Relaxed structures from a DFT study of W on Sc's site in Sc2O3 (Ia-3)

They can include metastable forms and reference structures, such as a clean host or a free molecule. Learned potentials proposed many of the starting structures, and made any amorphous part.

A periodic cell (O96Sc63W, charge +2, atomic moments summing to 1 μB), relaxed in r2SCAN:
160
Lattice="-9.8336 -9.8336 0 -9.8336 0 -9.8336 0 -9.8336 -9.8336" pbc="T T T"
O -11.15 -11.06 -18.822
O -13.808 -13.349 -18.386
O -16.046 -15.689 -18.274
Sc -12.646 -14.748 -17.207
Sc -11.961 -9.837 -17.166
Sc -14.763 -12.299 -16.859
Sc -9.8 -7.357 -16.839
O -16.045 -13.812 -16.143
O -10.781 -11.227 -16.073
O -13.462 -10.773 -16.149
O -8.544 -8.906 -16.148
O -15.689 -18.274 -16.046
O -13.813 -16.144 -16.044
O -18.274 -16.046 -15.689
O -13.363 -13.461 -15.693
O -11.23 -8.544 -15.733
Sc -12.299 -16.859 -14.762
Sc -14.752 -14.752 -14.752
Sc -17.208 -12.646 -14.747
Sc -12.298 -11.951 -14.745
Sc -9.83 -9.841 -14.744
Sc -7.37 -7.73 -14.737
O -13.349 -18.386 -13.808
O -16.144 -16.044 -13.812
O -11.231 -13.467 -13.814
O -8.445 -11.125 -13.815
O -13.352 -8.546 -13.819
O -10.772 -16.15 -13.462
O -15.693 -13.363 -13.461
O -13.814 -11.231 -13.467
O -8.9 -8.446 -13.469
O -10.77 -6.312 -13.465
O -13.461 -15.694 -13.363
O -8.546 -13.82 -13.352
O -11.123 -10.775 -13.371
O -6.202 -8.897 -13.356
O -18.386 -13.809 -13.348
Sc -14.747 -17.208 -12.646
Sc -9.833 -12.295 -12.64
Sc -16.858 -14.763 -12.299
Sc -11.951 -14.745 -12.297
Sc -2.828 -9.867 -12.31
Sc -12.64 -9.834 -12.295
Sc -7.727 -9.836 -12.288
Sc -11.937 -4.93 -12.297
Sc -9.837 -17.166 -11.961
Sc -14.745 -12.298 -11.951
Sc -4.929 -12.297 -11.937
Sc -9.831 -7.379 -11.94
O -8.543 -15.734 -11.23
O -13.467 -13.815 -11.23
O -16.073 -10.781 -11.227
O -6.198 -10.767 -11.222
O -11.122 -8.894 -11.23
O -8.542 -5.852 -11.222
O -11.06 -18.822 -11.149
O -10.775 -13.37 -11.123
O -8.894 -11.23 -11.122
O -18.823 -11.15 -11.06
O -13.815 -8.446 -11.124
O -3.933 -8.437 -11.123
O -5.847 -6.315 -11.121
O -10.761 -3.519 -11.123
O -11.227 -16.073 -10.781
O -16.149 -13.462 -10.772
O -6.311 -13.465 -10.77
O -13.37 -11.123 -10.775
O -3.519 -11.124 -10.761
O -8.437 -8.545 -10.773
O -11.221 -6.199 -10.767
Sc -12.31 -2.829 -9.866
Sc -7.357 -16.839 -9.801
Sc -9.84 -14.744 -9.83
Sc -12.295 -12.64 -9.833
Sc -17.166 -11.961 -9.837
Sc -7.379 -11.94 -9.831
Sc -14.744 -9.83 -9.84
Sc -9.834 -9.834 -9.833
Sc -4.923 -9.837 -9.827
Sc -12.288 -7.727 -9.836
Sc -2.501 -7.707 -9.83
Sc -7.372 -7.027 -9.834
Sc -9.827 -4.924 -9.837
Sc -4.917 -4.917 -9.833
O -8.446 -13.469 -8.899
O -11.23 -11.122 -8.894
O -16.148 -8.543 -8.906
O -6.297 -8.544 -8.892
O -13.356 -6.203 -8.897
O -3.518 -6.206 -8.895
O -8.44 -3.594 -8.886
O -0.844 -8.518 -8.607
O -8.906 -16.149 -8.544
O -13.82 -13.352 -8.546
O -15.734 -11.23 -8.544
O -5.852 -11.222 -8.543
O -10.773 -8.437 -8.544
O -8.892 -6.297 -8.544
O -8.607 -0.845 -8.518
O -11.125 -13.815 -8.445
O -8.545 -10.773 -8.437
O -13.469 -8.9 -8.445
O -3.594 -8.886 -8.44
O -6.201 -5.853 -8.436
O -11.124 -3.934 -8.437
Sc -9.836 -12.288 -7.727
Sc -14.737 -7.37 -7.73
Sc -4.922 -7.37 -7.716
Sc -9.83 -2.501 -7.706
Sc -7.73 -14.738 -7.37
Sc -16.839 -9.8 -7.357
Sc -11.94 -9.831 -7.379
Sc -7.027 -9.834 -7.372
Sc -7.716 -4.922 -7.369
Sc -2.809 -4.905 -7.368
Sc -9.834 -7.372 -7.027
Sc -4.92 -2.46 -7.021
O -13.465 -10.77 -6.311
O -8.544 -8.893 -6.296
O -1.281 -5.859 -6.318
O -11.121 -5.848 -6.315
O -6.206 -3.973 -6.304
O -8.897 -13.356 -6.202
O -10.767 -11.222 -6.198
O -5.853 -8.436 -6.2
O -3.974 -6.305 -6.206
O -8.895 -3.518 -6.205
O -11.222 -8.542 -5.851
O -8.436 -6.201 -5.853
O -3.524 -3.623 -5.855
O -6.318 -1.282 -5.859
O -6.315 -11.121 -5.848
Sc -12.297 -11.938 -4.93
Sc -9.837 -9.827 -4.923
Sc -4.917 -9.834 -4.917
Sc -7.369 -7.716 -4.921
Sc -2.459 -7.021 -4.92
Sc -9.834 -4.917 -4.917
Sc -4.915 -4.915 -4.915
Sc 0 -4.917 -4.917
Sc -7.368 -2.809 -4.905
Sc -4.917 0 -4.917
O -6.304 -6.206 -3.974
O -1.393 -3.621 -3.978
O -8.437 -11.124 -3.933
O -8.886 -8.44 -3.594
O -5.854 -3.524 -3.623
O -3.978 -1.394 -3.621
O -11.123 -10.761 -3.518
O -6.206 -8.895 -3.518
O -3.623 -5.855 -3.524
Sc -9.867 -12.31 -2.828
Sc -4.904 -7.369 -2.808
Sc -7.706 -9.83 -2.501
Sc -7.021 -4.92 -2.46
O -3.621 -3.979 -1.393
O -5.859 -6.318 -1.281
O -8.517 -8.607 -0.845
Sc -4.917 -4.917 0
W 0 0 0

A periodic cell (O48Sc31W, charge +3), relaxed in HSE06:
80
Lattice="0 0 -9.8336 0 9.8336 0 9.8336 0 0" pbc="T T T"
Sc 2.499 2.848 -9.778
Sc 2.519 7.704 -9.83
O 8.547 8.619 -9.085
O 3.558 1.306 -8.897
O 6.317 3.624 -8.903
O 1.378 6.266 -8.888
O 9.082 1.286 -8.623
O 5.854 6.315 -8.559
O 1.211 9.082 -8.551
O 6.265 0.948 -8.457
O 0.939 3.558 -8.53
O 8.537 5.914 -8.453
O 3.919 8.451 -8.54
O 3.628 3.985 -8.438
Sc 4.936 2.478 -7.714
Sc 9.828 7.314 -7.706
Sc 2.12 4.937 -7.357
Sc 7.024 4.932 -7.367
Sc 7.704 0.005 -7.317
Sc 2.847 0.057 -7.336
Sc 0.057 2.5 -6.988
Sc 4.899 7.363 -7.026
O 1.305 0.939 -6.278
O 8.556 3.979 -6.318
O 3.619 5.868 -6.297
O 8.883 8.453 -6.269
O 6.208 8.9 -6.322
O 3.984 1.398 -6.207
O 5.867 3.539 -6.216
O 0.932 6.319 -6.211
O 8.45 1.296 -5.917
O 1.397 3.629 -5.851
O 6.294 6.213 -5.871
O 3.517 8.557 -5.858
Sc -0.001 -0.001 -4.92
Sc 4.916 -0.001 -4.919
Sc 2.477 2.121 -4.9
Sc 7.363 2.809 -4.936
Sc 4.916 4.917 -4.919
Sc 9.832 4.917 -4.919
Sc 2.468 7.025 -4.903
Sc 7.354 7.712 -4.938
O 6.314 1.277 -3.981
O 3.538 3.619 -3.968
O 8.433 6.204 -3.987
O 1.381 8.538 -3.921
O 0.947 1.38 -3.569
O 8.899 3.514 -3.627
O 3.964 6.294 -3.622
O 5.847 8.435 -3.632
O 8.526 8.895 -3.561
O 3.624 0.934 -3.518
O 6.212 3.965 -3.541
O 1.277 5.855 -3.52
Sc 9.774 7.333 -2.852
Sc 4.932 2.47 -2.811
Sc 2.808 4.899 -2.472
Sc 7.711 4.897 -2.481
Sc 2.129 9.829 -2.523
Sc 6.983 9.775 -2.503
Sc 0.004 2.521 -2.131
Sc 4.896 7.355 -2.124
O 1.295 3.919 -1.385
O 6.202 5.848 -1.401
O 3.565 8.884 -1.383
O 8.619 0.749 -1.288
O 5.913 1.383 -1.298
O 3.978 3.518 -1.279
O 8.894 6.274 -1.309
O 0.75 8.548 -1.215
O 8.452 3.566 -0.952
O 3.513 6.209 -0.936
O 6.274 8.527 -0.942
O 1.284 1.212 -0.752
Sc 7.332 6.983 -0.061
Sc 4.915 -0.001 -0.003
W 9.831 0.001 -0.002
Sc 7.313 2.129 -0.007
Sc 4.916 4.917 -0.002
Sc 9.831 4.915 -0.002

A periodic cell (O48Sc31W, charge +2, net moment 1 μB), relaxed in HSE06:
80
Lattice="0 0 -9.8336 0 9.8336 0 9.8336 0 0" pbc="T T T"
Sc 2.479 2.828 -9.798
O 8.522 8.606 -8.996
O 3.541 1.297 -8.9
O 6.313 3.626 -8.898
O 1.384 6.239 -8.89
O 8.992 1.31 -8.609
O 5.856 6.315 -8.554
O 6.238 0.946 -8.451
O 0.934 3.542 -8.539
O 8.539 5.901 -8.45
O 3.931 8.447 -8.543
O 1.226 8.993 -8.526
O 3.623 3.978 -8.445
Sc 4.925 2.47 -7.721
Sc 0.001 7.334 -7.714
Sc 2.827 0.037 -7.356
Sc 2.114 4.926 -7.366
Sc 7.022 4.93 -7.37
Sc 7.711 9.831 -7.336
Sc 0.037 2.48 -7.008
Sc 4.902 7.367 -7.026
O 1.296 0.935 -6.293
O 8.55 3.976 -6.318
O 3.62 5.863 -6.301
O 6.207 8.895 -6.316
O 3.977 1.391 -6.212
O 5.861 3.535 -6.215
O 0.937 6.314 -6.21
O 8.886 8.448 -6.242
O 8.446 1.293 -5.904
O 1.39 3.624 -5.858
O 6.297 6.212 -5.865
O 3.517 8.551 -5.86
Sc 4.915 0 -4.919
Sc 9.832 0 -4.92
Sc 2.469 2.115 -4.91
Sc 7.366 2.811 -4.933
Sc 4.915 4.916 -4.919
Sc 9.832 4.917 -4.919
Sc 2.465 7.023 -4.906
Sc 7.362 7.717 -4.929
O 6.314 1.282 -3.979
O 3.533 3.62 -3.973
O 8.441 6.209 -3.98
O 1.385 8.54 -3.935
O 0.945 1.385 -3.597
O 8.894 3.519 -3.628
O 3.97 6.298 -3.624
O 5.854 8.442 -3.627
O 3.624 0.938 -3.522
O 6.211 3.97 -3.538
O 1.281 5.857 -3.521
O 8.535 8.898 -3.545
Sc 4.929 2.466 -2.813
Sc 9.795 7.353 -2.831
Sc 2.121 0.001 -2.502
Sc 2.81 4.903 -2.469
Sc 7.716 4.907 -2.473
Sc 7.004 9.795 -2.483
Sc 9.831 2.499 -2.124
Sc 4.906 7.363 -2.118
O 1.293 3.932 -1.389
O 6.208 5.855 -1.393
O 3.593 8.887 -1.387
O 8.605 0.84 -1.313
O 5.9 1.386 -1.296
O 3.975 3.518 -1.284
O 8.897 6.29 -1.3
O 0.838 8.523 -1.229
O 8.447 3.594 -0.949
O 3.518 6.208 -0.941
O 6.289 8.536 -0.938
O 1.309 1.227 -0.842
Sc 4.916 0 -0.002
W 9.833 0 -0.003
Sc 7.332 2.122 -0.001
Sc -0.001 4.916 -0.003
Sc 4.915 4.916 -0.003
Sc 7.352 7.005 -0.04
Sc 2.498 7.711 -0.004

A periodic cell (O48Sc31W, charge +1, net moment 2 μB), relaxed in HSE06:
80
Lattice="0 0 -9.8336 0 9.8336 0 9.8336 0 0" pbc="T T T"
Sc 7.353 2.11 -9.826
Sc 2.465 2.814 -9.821
O 3.535 1.295 -8.9
O 6.31 3.623 -8.897
O 1.383 6.231 -8.895
O 8.459 8.574 -8.909
O 8.931 1.328 -8.567
O 0.933 3.535 -8.544
O 5.853 6.312 -8.548
O 3.941 8.445 -8.545
O 1.235 8.958 -8.491
O 6.216 0.945 -8.446
O 3.621 3.977 -8.449
O 8.538 5.873 -8.449
Sc 4.918 2.465 -7.726
Sc 9.82 7.351 -7.724
Sc 2.818 0.025 -7.37
Sc 2.107 4.923 -7.374
Sc 7.018 4.923 -7.373
Sc 7.713 9.827 -7.349
Sc 0.019 2.466 -7.017
Sc 4.904 7.372 -7.024
O 1.293 0.936 -6.304
O 8.546 3.975 -6.314
O 3.62 5.86 -6.305
O 6.201 8.891 -6.309
O 3.974 1.389 -6.214
O 5.858 3.531 -6.212
O 0.935 6.31 -6.212
O 8.888 8.441 -6.216
O 8.447 1.293 -5.877
O 1.389 3.625 -5.862
O 6.3 6.209 -5.862
O 3.518 8.548 -5.862
Sc 4.916 0 -4.919
Sc 9.832 0 -4.919
Sc 2.465 2.112 -4.917
Sc 7.373 2.81 -4.926
Sc -0.001 4.916 -4.919
Sc 4.915 4.917 -4.919
Sc 2.458 7.022 -4.913
Sc 7.366 7.721 -4.921
O 6.313 1.285 -3.977
O 3.531 3.624 -3.977
O 8.442 6.208 -3.977
O 1.384 8.54 -3.961
O 0.943 1.392 -3.623
O 8.896 3.523 -3.627
O 3.974 6.302 -3.626
O 5.857 8.444 -3.624
O 3.63 0.942 -3.53
O 6.211 3.973 -3.534
O 1.285 5.858 -3.524
O 8.538 8.896 -3.535
Sc 4.926 2.461 -2.815
Sc 9.812 7.367 -2.821
Sc 2.117 0.006 -2.489
Sc 2.812 4.91 -2.466
Sc 7.725 4.91 -2.465
Sc 7.013 9.807 -2.469
Sc 0.011 2.482 -2.115
Sc 4.913 7.368 -2.112
O 1.293 3.959 -1.39
O 6.21 5.855 -1.39
O 3.615 8.888 -1.393
O 8.596 0.875 -1.348
O 5.89 1.388 -1.293
O 3.978 3.521 -1.29
O 8.897 6.298 -1.294
O 0.901 8.505 -1.271
O 1.373 1.259 -0.93
O 8.448 3.601 -0.944
O 3.521 6.21 -0.941
O 6.296 8.538 -0.939
Sc 4.915 -0.001 -0.003
W 9.832 0 -0.003
Sc 4.915 4.917 -0.002
Sc 9.832 4.917 -0.003
Sc 7.366 7.019 -0.017
Sc 2.479 7.722 -0.012

A periodic cell (O48Sc31W, net moment 3 μB), relaxed in HSE06:
80
Lattice="0 0 -9.8336 0 9.8336 0 9.8336 0 0" pbc="T T T"
Sc 2.455 2.81 -9.828
O 3.522 1.288 -8.901
O 6.304 3.627 -8.897
O 1.39 6.203 -8.897
O 8.434 8.543 -8.871
O 8.866 1.398 -8.547
O 0.933 3.525 -8.545
O 5.855 6.308 -8.545
O 3.978 8.445 -8.543
O 6.204 0.938 -8.443
O 3.623 3.978 -8.445
O 8.539 5.857 -8.45
O 1.288 8.868 -8.438
Sc 4.912 2.456 -7.738
Sc 9.832 7.367 -7.729
Sc 2.808 0.004 -7.382
Sc 7.728 0 -7.368
Sc 2.101 4.914 -7.379
Sc 7.019 4.92 -7.379
Sc 0.005 2.454 -7.027
Sc 4.915 7.376 -7.022
O 1.289 0.933 -6.312
O 8.541 3.976 -6.313
O 3.623 5.856 -6.308
O 6.206 8.894 -6.306
O 3.976 1.388 -6.214
O 5.853 3.526 -6.214
O 0.938 6.303 -6.209
O 8.893 8.44 -6.205
O 8.444 1.295 -5.858
O 1.388 3.623 -5.859
O 6.305 6.209 -5.857
O 3.523 8.541 -5.86
Sc 9.832 -0.001 -4.921
Sc 2.456 2.1 -4.924
Sc 7.375 2.816 -4.92
Sc 4.915 4.916 -4.918
Sc 9.832 4.917 -4.92
Sc 2.456 7.02 -4.916
Sc 7.376 7.731 -4.916
Sc 4.915 9.832 -4.919
O 6.307 1.292 -3.979
O 3.523 3.623 -3.983
O 8.444 6.209 -3.977
O 1.385 8.54 -3.98
O 0.938 1.391 -3.633
O 8.895 3.53 -3.628
O 3.978 6.308 -3.627
O 5.856 8.444 -3.626
O 3.625 0.939 -3.532
O 6.207 3.977 -3.53
O 1.29 5.855 -3.526
O 8.543 8.899 -3.527
Sc 4.915 2.458 -2.816
Sc 9.828 7.379 -2.811
Sc 2.817 4.916 -2.459
Sc 7.727 4.917 -2.459
Sc 2.106 9.832 -2.469
Sc 7.024 9.828 -2.457
Sc 0 2.466 -2.108
Sc 4.917 7.376 -2.104
O 8.543 0.965 -1.401
O 1.294 3.976 -1.391
O 6.208 5.856 -1.392
O 3.63 8.895 -1.393
O 5.855 1.388 -1.298
O 3.975 3.523 -1.294
O 8.897 6.307 -1.294
O 0.965 8.435 -1.292
O 1.398 1.29 -0.967
O 8.441 3.631 -0.942
O 3.528 6.208 -0.94
O 6.307 8.544 -0.938
Sc 4.916 0.001 -0.002
W 9.832 0 -0.002
Sc 7.364 2.107 -0.004
Sc 0 4.916 -0.003
Sc 4.915 4.915 -0.004
Sc 7.377 7.024 -0.01
Sc 2.466 7.727 -0.001

A periodic cell (O48Sc31W, charge -1, net moment 2 μB), relaxed in HSE06:
80
Lattice="0 0 -9.8336 0 9.8336 0 9.8336 0 0" pbc="T T T"
Sc 7.379 7.045 -9.832
W 0.13 0.131 -9.705
Sc 2.357 2.736 -9.745
O 3.613 1.302 -8.951
O 6.292 3.632 -8.898
O 1.385 6.2 -8.907
O 8.48 8.584 -8.877
O 3.967 8.462 -8.559
O 8.774 1.443 -8.538
O 0.884 3.614 -8.534
O 8.521 5.874 -8.455
O 5.845 6.318 -8.547
O 6.199 0.928 -8.45
O 3.603 3.963 -8.432
O 1.297 8.775 -8.393
Sc 4.919 2.455 -7.742
Sc 9.819 7.358 -7.719
Sc 2.735 0.09 -7.478
Sc 7.719 -0.001 -7.377
Sc 2.093 4.92 -7.381
Sc 7.019 4.917 -7.375
Sc 0.089 2.359 -7.1
Sc 4.89 7.396 -7.029
O 8.538 3.983 -6.314
O 3.62 5.86 -6.307
O 6.199 8.892 -6.311
O 1.301 0.885 -6.222
O 3.962 1.403 -6.233
O 5.859 3.529 -6.214
O 0.936 6.294 -6.203
O 8.877 8.428 -6.194
O 8.461 1.277 -5.867
O 1.402 3.603 -5.873
O 6.296 6.212 -5.855
O 3.52 8.539 -5.852
Sc 4.9 -0.001 -4.944
Sc 2.454 2.094 -4.916
Sc 7.395 2.807 -4.945
Sc 4.911 4.913 -4.923
Sc 9.832 4.892 -4.935
Sc 2.46 7.021 -4.918
Sc 7.369 7.723 -4.915
Sc 9.827 9.826 -4.904
O 6.317 1.289 -3.989
O 3.528 3.622 -3.976
O 8.449 6.208 -3.976
O 1.38 8.522 -3.962
O 0.928 1.386 -3.636
O 8.891 3.525 -3.636
O 3.979 6.296 -3.623
O 5.859 8.45 -3.627
O 3.631 0.938 -3.542
O 6.211 3.98 -3.539
O 1.288 5.847 -3.518
O 8.541 8.884 -3.511
Sc 4.916 2.461 -2.815
Sc 0.003 7.38 -2.79
Sc 7.045 0.004 -2.455
Sc 7.722 4.921 -2.466
Sc 2.116 9.82 -2.478
Sc 2.806 4.891 -2.44
Sc 9.832 2.458 -2.116
Sc 4.92 7.371 -2.113
O 8.583 0.959 -1.354
O 1.276 3.968 -1.373
O 6.207 5.859 -1.386
O 3.64 8.878 -1.407
O 5.873 1.381 -1.313
O 3.983 3.522 -1.297
O 8.883 6.325 -1.294
O 0.958 8.481 -1.252
O 1.442 1.298 -1.061
O 8.428 3.642 -0.958
O 6.324 8.542 -0.951
O 3.524 6.2 -0.944
Sc 7.357 2.117 -0.016
Sc 4.891 4.901 -0.003
Sc 9.825 4.932 -0.008
Sc 2.458 7.719 -0.003
Sc 4.931 9.828 -0.01

A periodic cell (O48Sc31W, charge +3), relaxed in DD-RSH-CAM:
80
Lattice="0 0 -9.8336 0 9.8336 0 9.8336 0 0" pbc="T T T"
Sc 2.499 2.847 -9.775
Sc 2.521 7.703 -9.827
O 8.56 8.62 -9.09
O 3.566 1.31 -8.893
O 6.312 3.62 -8.902
O 1.373 6.271 -8.884
O 9.087 1.273 -8.624
O 5.857 6.31 -8.557
O 1.21 9.087 -8.565
O 6.27 0.951 -8.461
O 0.942 3.567 -8.525
O 8.534 5.918 -8.459
O 3.915 8.458 -8.537
O 3.626 3.983 -8.442
Sc 4.936 2.481 -7.711
Sc 9.826 7.313 -7.705
Sc 2.124 4.938 -7.355
Sc 7.025 4.931 -7.368
Sc 7.703 0.007 -7.315
Sc 2.846 0.06 -7.336
Sc 0.06 2.5 -6.988
Sc 4.899 7.364 -7.027
O 1.309 0.943 -6.27
O 8.554 3.976 -6.312
O 3.617 5.871 -6.291
O 8.879 8.457 -6.274
O 6.212 8.898 -6.317
O 3.982 1.393 -6.209
O 5.87 3.544 -6.218
O 0.933 6.313 -6.215
O 8.456 1.299 -5.92
O 1.393 3.627 -5.852
O 6.289 6.215 -5.875
O 3.522 8.556 -5.861
Sc 4.916 -0.001 -4.919
Sc 2.479 2.124 -4.899
Sc 7.363 2.808 -4.935
Sc 4.916 4.917 -4.919
Sc 9.833 4.917 -4.919
Sc 2.467 7.027 -4.905
Sc 7.351 7.708 -4.939
Sc -0.001 9.833 -4.921
O 6.309 1.279 -3.978
O 3.544 3.617 -3.964
O 8.438 6.206 -3.986
O 1.375 8.535 -3.917
O 0.95 1.376 -3.564
O 8.898 3.52 -3.623
O 3.959 6.289 -3.621
O 5.848 8.439 -3.63
O 8.522 8.891 -3.569
O 3.621 0.935 -3.524
O 6.214 3.961 -3.547
O 1.278 5.858 -3.526
Sc 9.771 7.333 -2.852
Sc 4.932 2.469 -2.809
Sc 2.807 4.9 -2.471
Sc 7.707 4.896 -2.483
Sc 2.131 9.828 -2.526
Sc 6.982 9.772 -2.503
Sc 0.006 2.523 -2.132
Sc 4.896 7.352 -2.128
O 1.298 3.916 -1.378
O 6.204 5.849 -1.397
O 3.559 8.88 -1.379
O 8.62 0.743 -1.275
O 5.917 1.376 -1.301
O 3.975 3.523 -1.28
O 8.891 6.267 -1.313
O 0.745 8.562 -1.215
O 8.456 3.561 -0.956
O 3.519 6.212 -0.937
O 6.266 8.522 -0.945
O 1.27 1.211 -0.748
Sc 7.332 6.983 -0.064
Sc 4.915 -0.001 -0.004
W 9.831 0.001 -0.001
Sc 7.311 2.13 -0.009
Sc 4.916 4.917 -0.002
Sc 9.831 4.915 -0.002

A periodic cell (O48Sc31W, charge +2, net moment 1 μB), relaxed in DD-RSH-CAM:
80
Lattice="0 0 -9.8336 0 9.8336 0 9.8336 0 0" pbc="T T T"
Sc 2.479 2.828 -9.796
O 8.532 8.605 -8.997
O 3.548 1.3 -8.898
O 6.308 3.623 -8.896
O 1.38 6.243 -8.887
O 8.993 1.3 -8.609
O 5.859 6.309 -8.552
O 6.243 0.949 -8.455
O 0.937 3.549 -8.535
O 8.536 5.904 -8.456
O 3.928 8.453 -8.54
O 1.226 8.994 -8.536
O 3.62 3.976 -8.449
Sc 4.925 2.471 -7.719
Sc 0 7.333 -7.714
Sc 2.827 0.039 -7.356
Sc 2.116 4.927 -7.364
Sc 7.023 4.93 -7.37
Sc 7.71 9.832 -7.336
Sc 0.039 2.479 -7.007
Sc 4.903 7.367 -7.027
O 1.3 0.938 -6.287
O 8.549 3.973 -6.313
O 3.617 5.866 -6.295
O 6.21 8.893 -6.311
O 3.975 1.386 -6.215
O 5.864 3.54 -6.218
O 0.939 6.308 -6.213
O 8.883 8.452 -6.246
O 8.452 1.296 -5.907
O 1.385 3.622 -5.86
O 6.292 6.215 -5.868
O 3.522 8.549 -5.863
Sc 4.915 -0.001 -4.919
Sc 9.832 0 -4.92
Sc 2.47 2.117 -4.91
Sc 7.366 2.81 -4.932
Sc 4.915 4.916 -4.919
Sc 9.832 4.917 -4.919
Sc 2.465 7.024 -4.906
Sc 7.361 7.715 -4.929
O 6.309 1.284 -3.976
O 3.539 3.618 -3.97
O 8.446 6.211 -3.978
O 1.379 8.537 -3.931
O 0.948 1.38 -3.593
O 8.893 3.524 -3.625
O 3.967 6.293 -3.621
O 5.856 8.447 -3.624
O 8.531 8.895 -3.552
O 3.621 0.94 -3.527
O 6.213 3.967 -3.543
O 1.283 5.859 -3.526
Sc 4.928 2.466 -2.812
Sc 9.793 7.353 -2.831
Sc 2.121 0 -2.502
Sc 2.809 4.904 -2.468
Sc 7.714 4.906 -2.474
Sc 7.003 9.794 -2.483
Sc 9.832 2.5 -2.124
Sc 4.906 7.362 -2.12
O 1.295 3.928 -1.383
O 6.211 5.857 -1.389
O 3.589 8.884 -1.383
O 8.604 0.839 -1.303
O 5.903 1.38 -1.299
O 3.972 3.523 -1.286
O 8.894 6.284 -1.304
O 0.837 8.533 -1.23
O 8.451 3.59 -0.951
O 3.523 6.211 -0.942
O 6.283 8.532 -0.941
O 1.299 1.228 -0.841
W -0.001 0 -0.003
Sc 4.916 0 -0.002
Sc 7.332 2.122 -0.002
Sc -0.001 4.917 -0.003
Sc 4.915 4.916 -0.003
Sc 7.352 7.005 -0.042
Sc 2.499 7.711 -0.003

A periodic cell (O48Sc31W, charge +1, net moment 2 μB), relaxed in DD-RSH-CAM:
80
Lattice="0 0 -9.8336 0 9.8336 0 9.8336 0 0" pbc="T T T"
Sc 7.353 2.113 -9.826
Sc 2.464 2.813 -9.82
O 3.541 1.298 -8.897
O 6.303 3.621 -8.894
O 1.378 6.233 -8.892
O 8.467 8.577 -8.912
O 8.925 1.324 -8.563
O 6.218 0.948 -8.451
O 0.936 3.541 -8.541
O 3.619 3.974 -8.454
O 8.536 5.879 -8.453
O 5.857 6.307 -8.546
O 3.938 8.451 -8.543
O 1.241 8.958 -8.503
Sc 4.918 2.465 -7.722
Sc 9.822 7.352 -7.725
Sc 2.818 0.027 -7.369
Sc 2.109 4.922 -7.373
Sc 7.02 4.922 -7.373
Sc 7.712 9.83 -7.35
Sc 0.018 2.466 -7.018
Sc 4.905 7.372 -7.026
O 1.296 0.939 -6.298
O 8.543 3.973 -6.308
O 3.618 5.862 -6.3
O 6.204 8.889 -6.304
O 3.971 1.384 -6.216
O 5.86 3.536 -6.214
O 0.938 6.305 -6.216
O 8.885 8.448 -6.222
O 8.452 1.295 -5.879
O 1.383 3.622 -5.863
O 6.295 6.212 -5.865
O 3.523 8.546 -5.865
Sc 4.916 0 -4.919
Sc 9.832 0 -4.919
Sc 2.464 2.114 -4.916
Sc 7.372 2.808 -4.925
Sc -0.001 4.916 -4.919
Sc 4.915 4.917 -4.92
Sc 2.459 7.023 -4.913
Sc 7.367 7.72 -4.922
O 6.308 1.287 -3.973
O 3.537 3.621 -3.973
O 8.448 6.212 -3.976
O 1.379 8.537 -3.959
O 0.946 1.386 -3.617
O 8.893 3.528 -3.623
O 3.971 6.296 -3.624
O 5.859 8.449 -3.623
O 3.627 0.943 -3.535
O 6.214 3.971 -3.539
O 1.288 5.86 -3.53
O 8.536 8.893 -3.541
Sc 4.926 2.461 -2.813
Sc 9.812 7.367 -2.82
Sc 2.118 0.003 -2.489
Sc 2.811 4.91 -2.466
Sc 7.723 4.911 -2.466
Sc 7.013 9.806 -2.469
Sc 0.009 2.481 -2.114
Sc 4.913 7.368 -2.115
O 1.295 3.954 -1.385
O 6.213 5.858 -1.385
O 3.612 8.885 -1.388
O 8.59 0.875 -1.336
O 5.893 1.382 -1.296
O 3.975 3.526 -1.292
O 8.895 6.293 -1.297
O 0.907 8.508 -1.275
O 1.364 1.256 -0.926
O 8.452 3.599 -0.947
O 3.527 6.212 -0.945
O 6.291 8.535 -0.942
Sc 4.915 -0.001 -0.003
W 9.832 0 -0.003
Sc 4.915 4.917 -0.002
Sc 9.832 4.917 -0.003
Sc 7.367 7.02 -0.018
Sc 2.479 7.72 -0.013
